Relaxed structures: Sr2RuNbO6

In Sr2RuNbO6, every Nb atom was replaced by Ta or Bi. Each began in the structure of Sr2RuNbO6, and the atoms and the lattice relaxed within its symmetry.

Sr2RuTaO6 (P4/mmm), spin-polarized, unstable to distortion according to a learned potential, relaxed in PBE (VASP):
{"group": "P4/mmm", "cell": {"a": 4.033, "c": 8.016}, "sites": [["O", "2e", 0, 0.5, 0.5], ["O", "2f", 0, 0.5, 0], ["O", "2g", 0, 0, 0.2555], ["Ru", "1a", 0, 0, 0], ["Sr", "2h", 0.5, 0.5, 0.2218], ["Ta", "1b", 0, 0, 0.5]]}

Sr2RuBiO6 (P4/mmm), spin-polarized, unstable to distortion according to a learned potential, relaxed in PBE (VASP):
{"group": "P4/mmm", "cell": {"a": 4.201, "c": 8.382}, "sites": [["Bi", "1b", 0, 0, 0.5], ["O", "2e", 0, 0.5, 0.5], ["O", "2f", 0, 0.5, 0], ["O", "2g", 0, 0, 0.2318], ["Ru", "1a", 0, 0, 0], ["Sr", "2h", 0.5, 0.5, 0.2204]]}

Sr2RuBiO6 (P4/mmm), held on the lattice of Sr2RuNbO6, spin-polarized, relaxed in PBE (VASP):
{"group": "P4/mmm", "cell": {"a": 4.033, "c": 7.974}, "sites": [["Bi", "1b", 0, 0, 0.5], ["O", "2e", 0, 0.5, 0.5], ["O", "2f", 0, 0.5, 0], ["O", "2g", 0, 0, 0.2423], ["Ru", "1a", 0, 0, 0], ["Sr", "2h", 0.5, 0.5, 0.2248]]}
